Relaxed structures: Li2O

Films of Li2O with (110) faces were cut to different thicknesses. Each has the bulk's composition, and bare surfaces. The in-plane lattice was held at the bulk's, and all atoms relaxed.

The (110) surface of Li2O (Fm-3m), 4.9 Å film, relaxed in HSE06:
9
Lattice="3.2293 0 0 0 4.5669 0 0 0 16.2424" pbc="T T F"
Li 0 1.256 6.543
Li 0 3.311 6.543
O 1.615 2.283 6.584
O 0 0 8.121
Li 1.615 1.137 8.121
Li 1.615 3.43 8.121
Li 0 1.256 9.699
O 1.615 2.283 9.658
Li 0 3.311 9.699

The (110) surface of Li2O (Fm-3m), 4.9 Å film, relaxed in PBEsol:
9
Lattice="3.2384 0 0 0 4.5798 0 0 0 16.2424" pbc="T T F"
Li 0 1.255 6.533
Li 0 3.325 6.533
O 1.619 2.29 6.58
O 0 0 8.121
Li 1.619 1.142 8.121
Li 1.619 3.438 8.121
Li 0 1.255 9.709
O 1.619 2.29 9.662
Li 0 3.325 9.709

The (110) surface of Li2O (Fm-3m), 4.9 Å film, relaxed in r2SCAN:
9
Lattice="3.2335 0 0 0 4.5729 0 0 0 16.2424" pbc="T T F"
Li 0 1.254 6.533
Li 0 3.319 6.533
O 1.617 2.286 6.584
O 0 0 8.121
Li 1.617 1.138 8.121
Li 1.617 3.435 8.121
Li 0 1.254 9.709
O 1.617 2.286 9.658
Li 0 3.319 9.709

The (110) surface of Li2O (Fm-3m), 8.1 Å film, relaxed in HSE06:
15
Lattice="3.2293 0 0 0 4.5669 0 0 0 19.4848" pbc="T T F"
Li 0 1.253 6.552
O 1.615 2.283 6.61
Li 0 3.314 6.552
O 0 0 8.085
Li 1.615 1.139 8.13
Li 1.615 3.428 8.13
Li 0 1.151 9.742
O 1.615 2.283 9.742
Li 0 3.416 9.742
O 0 0 11.4
Li 1.615 1.139 11.354
Li 1.615 3.428 11.354
Li 0 1.253 12.933
O 1.615 2.283 12.875
Li 0 3.314 12.933

The (110) surface of Li2O (Fm-3m), 8.1 Å film, relaxed in PBEsol:
15
Lattice="3.2384 0 0 0 4.5798 0 0 0 19.4848" pbc="T T F"
Li 0 1.253 6.538
Li 0 3.327 6.538
O 1.619 2.29 6.602
O 0 0 8.081
Li 1.619 1.143 8.127
Li 1.619 3.437 8.127
Li 0 1.154 9.742
O 1.619 2.29 9.742
Li 0 3.426 9.742
O 0 0 11.404
Li 1.619 1.143 11.358
Li 1.619 3.437 11.358
Li 0 1.253 12.947
O 1.619 2.29 12.883
Li 0 3.327 12.947

The (110) surface of Li2O (Fm-3m), 8.1 Å film, relaxed in r2SCAN:
15
Lattice="3.2335 0 0 0 4.5729 0 0 0 19.4848" pbc="T T F"
Li 0 1.251 6.54
Li 0 3.322 6.54
O 1.617 2.286 6.608
O 0 0 8.085
Li 1.617 1.141 8.129
Li 1.617 3.432 8.129
Li 0 1.152 9.742
O 1.617 2.286 9.742
Li 0 3.421 9.742
O 0 0 11.4
Li 1.617 1.141 11.356
Li 1.617 3.432 11.356
Li 0 1.251 12.945
O 1.617 2.286 12.877
Li 0 3.322 12.945

The (110) surface of Li2O (Fm-3m), 11.3 Å film, relaxed in HSE06:
21
Lattice="3.2293 0 0 0 4.5669 0 0 0 22.7273" pbc="T T F"
Li 0 1.253 6.56
O 1.615 2.283 6.62
Li 0 3.314 6.56
O 0 0 8.086
Li 1.615 1.138 8.138
Li 1.615 3.429 8.138
Li 0 1.147 9.747
Li 0 3.42 9.747
O 1.615 2.283 9.763
O 0 0 11.364
Li 1.615 1.144 11.364
Li 1.615 3.423 11.364
Li 0 1.147 12.98
O 1.615 2.283 12.964
Li 0 3.42 12.98
O 0 0 14.641
Li 1.615 1.138 14.589
Li 1.615 3.429 14.589
O 1.615 2.283 16.107
Li 0 1.253 16.168
Li 0 3.314 16.168

The (110) surface of Li2O (Fm-3m), 11.3 Å film, relaxed in PBEsol:
21
Lattice="3.2384 0 0 0 4.5798 0 0 0 22.7273" pbc="T T F"
Li 0 1.252 6.541
Li 0 3.327 6.541
O 1.619 2.29 6.608
O 0 0 8.077
Li 1.619 1.142 8.131
Li 1.619 3.438 8.131
Li 0 1.15 9.742
Li 0 3.43 9.742
O 1.619 2.29 9.759
O 0 0 11.364
Li 1.619 1.147 11.364
Li 1.619 3.433 11.364
Li 0 1.15 12.985
O 1.619 2.29 12.969
Li 0 3.43 12.985
O 0 0 14.65
Li 1.619 1.142 14.596
Li 1.619 3.438 14.596
O 1.619 2.29 16.119
Li 0 1.252 16.186
Li 0 3.327 16.186

The (110) surface of Li2O (Fm-3m), 11.3 Å film, relaxed in r2SCAN:
21
Lattice="3.2335 0 0 0 4.5729 0 0 0 22.7273" pbc="T T F"
Li 0 1.251 6.546
Li 0 3.322 6.546
O 1.617 2.286 6.616
O 0 0 8.084
Li 1.617 1.14 8.135
Li 1.617 3.433 8.135
Li 0 1.148 9.745
Li 0 3.425 9.745
O 1.617 2.286 9.76
O 0 0 11.364
Li 1.617 1.145 11.364
Li 1.617 3.428 11.364
Li 0 1.148 12.983
O 1.617 2.286 12.967
Li 0 3.425 12.983
O 0 0 14.643
Li 1.617 1.14 14.592
Li 1.617 3.433 14.592
O 1.617 2.286 16.111
Li 0 1.251 16.181
Li 0 3.322 16.181

The (110) surface of Li2O (Fm-3m), 14.6 Å film, relaxed in HSE06:
27
Lattice="3.2293 0 0 0 4.5669 0 0 0 25.9697" pbc="T T F"
Li 0 1.253 6.566
O 1.615 2.283 6.628
Li 0 3.314 6.566
O 0 0 8.092
Li 1.615 1.138 8.145
Li 1.615 3.429 8.145
Li 0 1.147 9.753
O 1.615 2.283 9.772
Li 0 3.42 9.753
O 0 0 11.365
Li 1.615 1.143 11.371
Li 1.615 3.424 11.371
Li 0 1.143 12.985
O 1.615 2.283 12.985
Li 0 3.424 12.985
O 0 0 14.605
Li 1.615 1.143 14.599
Li 1.615 3.424 14.599
Li 0 1.147 16.216
O 1.615 2.283 16.198
Li 0 3.42 16.216
Li 1.615 1.138 17.824
Li 1.615 3.429 17.824
O 0 0 17.878
O 1.615 2.283 19.342
Li 0 1.253 19.403
Li 0 3.314 19.403

The (110) surface of Li2O (Fm-3m), 14.6 Å film, relaxed in PBEsol:
27
Lattice="3.2384 0 0 0 4.5798 0 0 0 25.9697" pbc="T T F"
Li 0 1.252 6.543
Li 0 3.328 6.543
O 1.619 2.29 6.611
O 0 0 8.079
Li 1.619 1.142 8.133
Li 1.619 3.438 8.133
Li 0 1.15 9.744
Li 0 3.43 9.744
O 1.619 2.29 9.763
O 0 0 11.36
Li 1.619 1.146 11.367
Li 1.619 3.434 11.367
Li 0 1.146 12.985
O 1.619 2.29 12.985
Li 0 3.434 12.985
O 0 0 14.61
Li 1.619 1.146 14.603
Li 1.619 3.434 14.603
Li 0 1.15 16.226
O 1.619 2.29 16.207
Li 0 3.43 16.226
Li 1.619 1.142 17.837
Li 1.619 3.438 17.837
O 0 0 17.891
Li 0 1.252 19.426
O 1.619 2.29 19.359
Li 0 3.328 19.426

The (110) surface of Li2O (Fm-3m), 14.6 Å film, relaxed in r2SCAN:
27
Lattice="3.2335 0 0 0 4.5729 0 0 0 25.9697" pbc="T T F"
Li 0 1.251 6.55
O 1.617 2.286 6.621
Li 0 3.322 6.55
O 0 0 8.088
Li 1.617 1.139 8.14
Li 1.617 3.434 8.14
Li 0 1.148 9.749
Li 0 3.425 9.749
O 1.617 2.286 9.767
O 0 0 11.363
Li 1.617 1.144 11.369
Li 1.617 3.429 11.369
Li 0 1.144 12.985
O 1.617 2.286 12.985
Li 0 3.429 12.985
O 0 0 14.607
Li 1.617 1.144 14.601
Li 1.617 3.429 14.601
Li 0 1.148 16.221
O 1.617 2.286 16.203
Li 0 3.425 16.221
Li 1.617 1.139 17.83
Li 1.617 3.434 17.83
O 0 0 17.882
O 1.617 2.286 19.348
Li 0 1.251 19.419
Li 0 3.322 19.419
